Relaxed structures: Ba3Sr

In Ba3Sr, every Sr atom was replaced by Ca, Y or La. Each began in the structure of Ba3Sr, and the atoms and the lattice relaxed within its symmetry.

Ba3Sr (P4/mmm), relaxed in r2SCAN (our DFT code):
{"group": "P4/mmm", "cell": {"a": 5.022, "c": 9.945}, "sites": [["Ba", "1a", 0, 0, 0], ["Ba", "2h", 0.5, 0.5, 0.2545], ["Sr", "1b", 0, 0, 0.5]]}

Ba3Sr (P4/mmm), relaxed in PBEsol (our DFT code):
{"group": "P4/mmm", "cell": {"a": 4.85, "c": 9.599}, "sites": [["Ba", "1a", 0, 0, 0], ["Ba", "2h", 0.5, 0.5, 0.2542], ["Sr", "1b", 0, 0, 0.5]]}

Ba3Sr (P4/mmm), relaxed in LDA (VASP):
{"group": "P4/mmm", "cell": {"a": 4.737, "c": 9.344}, "sites": [["Ba", "1a", 0, 0, 0], ["Ba", "2h", 0.5, 0.5, 0.2538], ["Sr", "1b", 0, 0, 0.5]]}

Ba3Sr (P4/mmm), relaxed in WC (SIESTA):
{"group": "P4/mmm", "cell": {"a": 4.706, "c": 9.371}, "sites": [["Ba", "1a", 0, 0, 0], ["Ba", "2h", 0.5, 0.5, 0.2512], ["Sr", "1b", 0, 0, 0.5]]}

Ba3Ca (P4/mmm), relaxed in LDA (VASP):
{"group": "P4/mmm", "cell": {"a": 4.663, "c": 9.109}, "sites": [["Ba", "1a", 0, 0, 0], ["Ba", "2h", 0.5, 0.5, 0.2639], ["Ca", "1b", 0, 0, 0.5]]}

Ba3Ca (P4/mmm), relaxed in WC (SIESTA):
{"group": "P4/mmm", "cell": {"a": 4.649, "c": 9.157}, "sites": [["Ba", "1a", 0, 0, 0], ["Ba", "2h", 0.5, 0.5, 0.2584], ["Ca", "1b", 0, 0, 0.5]]}

Ba3Y (P4/mmm), relaxed in r2SCAN (our DFT code):
{"group": "P4/mmm", "cell": {"a": 4.547, "c": 10.53}, "sites": [["Ba", "1a", 0, 0, 0], ["Ba", "2h", 0.5, 0.5, 0.2907], ["Y", "1b", 0, 0, 0.5]]}

Ba3Y (P4/mmm), relaxed in PBEsol (our DFT code):
{"group": "P4/mmm", "cell": {"a": 4.376, "c": 10.246}, "sites": [["Ba", "1a", 0, 0, 0], ["Ba", "2h", 0.5, 0.5, 0.2881], ["Y", "1b", 0, 0, 0.5]]}

Ba3Y (P4/mmm), relaxed in LDA (VASP):
{"group": "P4/mmm", "cell": {"a": 4.299, "c": 9.888}, "sites": [["Ba", "1a", 0, 0, 0], ["Ba", "2h", 0.5, 0.5, 0.286], ["Y", "1b", 0, 0, 0.5]]}

Ba3Y (P4/mmm), relaxed in WC (SIESTA) (doubtful: it relaxed to a cell whose proportions differ from the given one's by over 8%):
{"group": "P4/mmm", "cell": {"a": 4.441, "c": 9.147}, "sites": [["Ba", "1a", 0, 0, 0], ["Ba", "2h", 0.5, 0.5, 0.2729], ["Y", "1b", 0, 0, 0.5]]}

Ba3La (P4/mmm), unstable to distortion according to a learned potential, relaxed in PBEsol (our DFT code):
{"group": "P4/mmm", "cell": {"a": 4.538, "c": 9.714}, "sites": [["Ba", "1a", 0, 0, 0], ["Ba", "2h", 0.5, 0.5, 0.2752], ["La", "1b", 0, 0, 0.5]]}

Ba3La (P4/mmm), unstable to distortion according to a learned potential, relaxed in LDA (VASP):
{"group": "P4/mmm", "cell": {"a": 4.468, "c": 9.32}, "sites": [["Ba", "1a", 0, 0, 0], ["Ba", "2h", 0.5, 0.5, 0.2723], ["La", "1b", 0, 0, 0.5]]}

Ba3La (P4/mmm), unstable to distortion according to a learned potential, relaxed in WC (SIESTA):
{"group": "P4/mmm", "cell": {"a": 4.522, "c": 9.137}, "sites": [["Ba", "1a", 0, 0, 0], ["Ba", "2h", 0.5, 0.5, 0.2654], ["La", "1b", 0, 0, 0.5]]}

Ba3Ca (P4/mmm), held on the lattice of Ba3Sr, relaxed in r2SCAN (our DFT code):
{"group": "P4/mmm", "cell": {"a": 5.022, "c": 9.946}, "sites": [["Ba", "1a", 0, 0, 0], ["Ba", "2h", 0.5, 0.5, 0.2697], ["Ca", "1b", 0, 0, 0.5]]}

Ba3Ca (P4/mmm), held on the lattice of Ba3Sr, relaxed in PBEsol (our DFT code):
{"group": "P4/mmm", "cell": {"a": 4.85, "c": 9.599}, "sites": [["Ba", "1a", 0, 0, 0], ["Ba", "2h", 0.5, 0.5, 0.2665], ["Ca", "1b", 0, 0, 0.5]]}

Ba3Ca (P4/mmm), held on the lattice of Ba3Sr, relaxed in LDA (VASP):
{"group": "P4/mmm", "cell": {"a": 4.737, "c": 9.344}, "sites": [["Ba", "1a", 0, 0, 0], ["Ba", "2h", 0.5, 0.5, 0.265], ["Ca", "1b", 0, 0, 0.5]]}

Ba3Ca (P4/mmm), held on the lattice of Ba3Sr, relaxed in WC (SIESTA):
{"group": "P4/mmm", "cell": {"a": 4.703, "c": 9.378}, "sites": [["Ba", "1a", 0, 0, 0], ["Ba", "2h", 0.5, 0.5, 0.258], ["Ca", "1b", 0, 0, 0.5]]}
